Relaxed structures: HfZrCu2Si4

Biaxial strain was applied to HfZrCu2Si4 in the (001) plane. Positive strain is tensile. The atoms and the rest of the lattice relaxed, so that the only stress is the imposed one.

HfZrCu2Si4 (P4mm), -2% biaxial strain in the (001) plane, relaxed in PBE (VASP):
{"group": "P4mm", "cell": {"a": 3.626, "c": 9.219}, "sites": [["Cu", "2c", 0, 0.5, 0.0016], ["Hf", "1b", 0.5, 0.5, 0.267], ["Si", "1a", 0, 0, 0.174], ["Si", "1b", 0.5, 0.5, 0.8295], ["Si", "2c", 0, 0.5, 0.4977], ["Zr", "1a", 0, 0, 0.7309]]}

HfZrCu2Si4 (P4mm), -1% biaxial strain in the (001) plane, relaxed in PBE (VASP):
{"group": "P4mm", "cell": {"a": 3.663, "c": 9.124}, "sites": [["Cu", "2c", 0, 0.5, 0.0016], ["Hf", "1b", 0.5, 0.5, 0.2659], ["Si", "1a", 0, 0, 0.1743], ["Si", "1b", 0.5, 0.5, 0.8291], ["Si", "2c", 0, 0.5, 0.4977], ["Zr", "1a", 0, 0, 0.732]]}

HfZrCu2Si4 (P4mm), +1% biaxial strain in the (001) plane, relaxed in PBE (VASP):
{"group": "P4mm", "cell": {"a": 3.737, "c": 8.952}, "sites": [["Cu", "2c", 0, 0.5, 0.0018], ["Hf", "1b", 0.5, 0.5, 0.264], ["Si", "1a", 0, 0, 0.1746], ["Si", "1b", 0.5, 0.5, 0.8287], ["Si", "2c", 0, 0.5, 0.4976], ["Zr", "1a", 0, 0, 0.734]]}

HfZrCu2Si4 (P4mm), +2% biaxial strain in the (001) plane, relaxed in PBE (VASP):
{"group": "P4mm", "cell": {"a": 3.774, "c": 8.873}, "sites": [["Cu", "2c", 0, 0.5, 0.0018], ["Hf", "1b", 0.5, 0.5, 0.263], ["Si", "1a", 0, 0, 0.1746], ["Si", "1b", 0.5, 0.5, 0.8288], ["Si", "2c", 0, 0.5, 0.4975], ["Zr", "1a", 0, 0, 0.735]]}

HfZrCu2Si4 (P4mm), +2% biaxial strain in the (001) plane, other dimensions held, relaxed in PBE (VASP):
{"group": "P4mm", "cell": {"a": 3.774, "c": 9.036}, "sites": [["Cu", "2c", 0, 0.5, 0.0019], ["Hf", "1b", 0.5, 0.5, 0.2641], ["Si", "1a", 0, 0, 0.173], ["Si", "1b", 0.5, 0.5, 0.8304], ["Si", "2c", 0, 0.5, 0.4975], ["Zr", "1a", 0, 0, 0.7338]]}
